Relaxed structures: Ca2Pd3Sb4

One point defect at a time was put into Ca2Pd3Sb4: Ca vacancy (12-fold site); Pd vacancy (site 2 of 3); Pd interstitial. The perfect cell has 36 atoms. Its lattice was held, and the atoms relaxed.

Ca2Pd3Sb4 (I4/mmm), relaxed in r2SCAN:
{"group": "I4/mmm", "cell": {"a": 4.515, "c": 41.572}, "sites": [["Ca", "4e", 0, 0, 0.0559], ["Ca", "4e", 0, 0, 0.1866], ["Pd", "4c", 0, 0.5, 0], ["Pd", "4d", 0, 0.5, 0.25], ["Pd", "4e", 0, 0, 0.3463], ["Sb", "4e", 0, 0, 0.284], ["Sb", "4e", 0, 0, 0.4629], ["Sb", "8g", 0, 0.5, 0.1187]]}

Ca2Pd3Sb4 (I4/mmm), relaxed in PBEsol:
{"group": "I4/mmm", "cell": {"a": 4.472, "c": 40.911}, "sites": [["Ca", "4e", 0, 0, 0.0548], ["Ca", "4e", 0, 0, 0.1861], ["Pd", "4c", 0, 0.5, 0], ["Pd", "4d", 0, 0.5, 0.25], ["Pd", "4e", 0, 0, 0.3472], ["Sb", "4e", 0, 0, 0.2844], ["Sb", "4e", 0, 0, 0.4619], ["Sb", "8g", 0, 0.5, 0.117]]}

A neutral Ca vacancy (12-fold site) in Ca2Pd3Sb4 (I4/mmm), 36-atom cell, relaxed in r2SCAN:
35
Lattice="4.5148 4.5148 0 4.5148 -4.5148 0 -2.2574 -2.2574 -20.7859" pbc="T T T"
Sb 0 0 -19.286
Sb 4.515 0 -19.286
Ca 2.257 -2.257 -18.45
Sb 2.259 -4.53 -15.872
Sb -0.015 -2.256 -15.872
Sb 4.53 -2.259 -15.872
Sb 2.256 0.015 -15.872
Pd 0 0 -14.394
Pd 4.515 0 -14.4
Ca 2.257 2.257 -13.052
Ca 2.257 -2.257 -13.042
Sb 0 0 -11.805
Sb 4.515 0 -11.81
Pd 4.516 -2.256 -10.393
Pd 2.259 0.001 -10.393
Pd 6.771 -0.001 -10.393
Pd 4.514 2.256 -10.393
Sb 2.257 -2.257 -8.976
Sb 2.257 2.257 -8.974
Ca 0 0 -7.744
Ca 4.515 0 -7.742
Pd 2.257 -2.257 -6.385
Pd 2.257 2.257 -6.385
Sb 4.515 -2.26 -4.922
Sb 2.255 0 -4.922
Sb 6.774 0 -4.922
Sb 4.515 2.26 -4.922
Ca 0 0 -2.267
Ca 4.515 0 -2.28
Sb 2.257 -2.257 -1.533
Sb 2.257 2.257 -1.534
Pd 4.515 -2.197 0.002
Pd 2.318 0 0.002
Pd 6.712 0 0.002
Pd 4.515 2.197 0.002

A neutral Ca vacancy (12-fold site) in Ca2Pd3Sb4 (I4/mmm), 36-atom cell, relaxed in PBEsol:
35
Lattice="4.4717 4.4717 0 4.4717 -4.4717 0 -2.2358 -2.2358 -20.4555" pbc="T T T"
Pd 2.236 -4.443 -20.427
Pd 0.029 -2.236 -20.427
Pd 4.443 -2.236 -20.427
Pd 2.236 -0.029 -20.427
Sb 0 0 -18.905
Sb 4.472 0 -18.905
Ca 2.236 -2.236 -18.224
Sb 2.237 -4.49 -15.721
Sb -0.018 -2.235 -15.721
Sb 4.49 -2.237 -15.721
Sb 2.235 0.018 -15.721
Pd 0 0 -14.221
Pd 4.472 0 -14.227
Ca 2.236 -2.236 -12.874
Ca 2.236 2.236 -12.876
Sb 0 0 -11.652
Sb 4.472 0 -11.658
Pd 2.234 -4.471 -10.239
Pd 0.001 -2.237 -10.239
Pd 4.471 -2.234 -10.239
Pd 2.237 -0.001 -10.239
Sb 2.236 -2.236 -8.819
Sb 2.236 2.236 -8.821
Ca 0 0 -7.61
Ca 4.472 0 -7.607
Pd 2.236 -2.236 -6.247
Pd 2.236 2.236 -6.25
Sb 4.472 -2.237 -4.768
Sb 2.235 0.001 -4.768
Sb 6.709 -0.001 -4.768
Sb 4.471 2.237 -4.768
Ca 0 0 -2.18
Ca 4.472 0 -2.17
Sb 2.236 -2.236 -1.527
Sb 2.236 2.236 -1.527

A neutral Pd vacancy (site 2 of 3) in Ca2Pd3Sb4 (I4/mmm), 36-atom cell, relaxed in r2SCAN:
{"group": "C222", "cell": {"a": 6.385, "b": 41.572, "c": 6.385}, "sites": [["Ca", "8l", 0.2422, 0.4383, 0.7578], ["Ca", "8l", 0.249, 0.3064, 0.7509], ["Pd", "2a", 0, 0, 0], ["Pd", "2b", 0, 0.5, 0], ["Pd", "2c", 0, 0.5, 0.5], ["Pd", "4g", 0, 0.25, 0], ["Pd", "4h", 0, 0.25, 0.5], ["Pd", "8l", 0.2467, 0.0948, 0.2533], ["Sb", "4g", 0, 0.1298, 0], ["Sb", "4g", 0, 0.3703, 0], ["Sb", "4h", 0, 0.1309, 0.5], ["Sb", "4h", 0, 0.3702, 0.5], ["Sb", "8l", 0.2424, 0.032, 0.2576], ["Sb", "8l", 0.2496, 0.2129, 0.2503]]}

A neutral Pd vacancy (site 2 of 3) in Ca2Pd3Sb4 (I4/mmm), 36-atom cell, relaxed in PBEsol:
{"group": "C222", "cell": {"a": 6.324, "b": 40.911, "c": 6.324}, "sites": [["Ca", "8l", 0.2403, 0.4378, 0.7597], ["Ca", "8l", 0.2489, 0.3054, 0.751], ["Pd", "2a", 0, 0, 0], ["Pd", "2b", 0, 0.5, 0], ["Pd", "2c", 0, 0.5, 0.5], ["Pd", "4g", 0, 0.25, 0], ["Pd", "4h", 0, 0.25, 0.5], ["Pd", "8l", 0.2471, 0.0954, 0.2529], ["Sb", "4g", 0, 0.1313, 0], ["Sb", "4g", 0, 0.3688, 0], ["Sb", "4h", 0, 0.1323, 0.5], ["Sb", "4h", 0, 0.3687, 0.5], ["Sb", "8l", 0.2377, 0.032, 0.2622], ["Sb", "8l", 0.2496, 0.2119, 0.2503]]}

A neutral Pd interstitial in Ca2Pd3Sb4 (I4/mmm), 36-atom cell, relaxed in r2SCAN (doubtful: the result may have an error that comes from the set-up or the analysis):
37
Lattice="4.5148 4.5148 0 4.5148 -4.5148 0 -2.2574 -2.2574 -20.7859" pbc="T T T"
Sb 0.054 0 -19.297
Sb 4.583 0 -19.297
Ca 2.318 -2.242 -18.549
Ca 2.318 2.242 -18.549
Sb 2.318 -4.515 -16.065
Sb 0.061 -2.257 -15.952
Sb 4.576 -2.257 -15.952
Sb 2.318 0 -15.934
Pd 4.406 -4.515 -14.475
Pd 4.746 0 -14.475
Pd 2.318 0 -13.291
Ca 2.318 -2.637 -13.037
Ca 6.833 -1.878 -13.037
Sb 0.092 0 -11.796
Sb 4.545 0 -11.796
Pd 0.061 -2.257 -10.383
Pd 4.576 -2.257 -10.383
Pd 2.318 0 -10.388
Pd 2.318 -4.515 -10.33
Sb 2.318 -2.237 -8.958
Sb 2.318 2.237 -8.958
Ca 0.059 0 -7.753
Ca 4.578 0 -7.753
Pd 2.318 -2.259 -6.381
Pd 2.319 2.259 -6.381
Sb 4.576 -2.257 -4.93
Sb 2.318 0 -4.932
Sb 6.833 0 -4.929
Sb 4.576 2.257 -4.929
Ca 0.062 0.001 -2.356
Ca 4.575 -0.001 -2.356
Sb 2.316 -2.258 -1.591
Sb 2.321 2.258 -1.591
Pd 4.576 -2.257 -0.053
Pd 2.318 0 -0.055
Pd 6.833 0 -0.056
Pd 4.576 2.257 -0.05

A neutral Pd interstitial in Ca2Pd3Sb4 (I4/mmm), 36-atom cell, relaxed in PBEsol (doubtful: the result may have an error that comes from the set-up or the analysis):
37
Lattice="4.4717 4.4717 0 4.4717 -4.4717 0 -2.2358 -2.2358 -20.4555" pbc="T T T"
Sb 0.05 0 -18.949
Sb 4.542 0 -18.949
Ca 2.297 -2.215 -18.295
Ca 2.296 2.215 -18.295
Sb 2.296 -4.472 -15.887
Sb 0.06 -2.236 -15.766
Sb 4.532 -2.236 -15.765
Sb 2.296 0 -15.747
Pd 4.357 -4.472 -14.28
Pd 4.707 0.001 -14.28
Pd 2.296 0 -13.116
Ca 2.296 -2.614 -12.841
Ca 6.768 -1.858 -12.841
Sb 0.086 0 -11.627
Sb 4.507 0 -11.627
Pd 2.296 -4.472 -10.159
Pd 0.06 -2.236 -10.218
Pd 4.532 -2.236 -10.218
Pd 2.296 0 -10.229
Sb 2.296 -2.212 -8.798
Sb 2.296 2.212 -8.798
Ca 0.056 0 -7.608
Ca 4.537 0 -7.608
Pd 2.296 -2.237 -6.244
Pd 2.297 2.237 -6.244
Sb 4.532 -2.236 -4.782
Sb 2.296 0 -4.784
Sb 6.768 0 -4.782
Sb 4.532 2.236 -4.781
Ca 0.061 0.001 -2.273
Ca 4.531 -0.001 -2.273
Sb 2.293 -2.236 -1.606
Sb 2.299 2.237 -1.606
Pd 4.532 -2.236 -0.051
Pd 2.296 0 -0.055
Pd 6.768 0 -0.055
Pd 4.532 2.236 -0.048
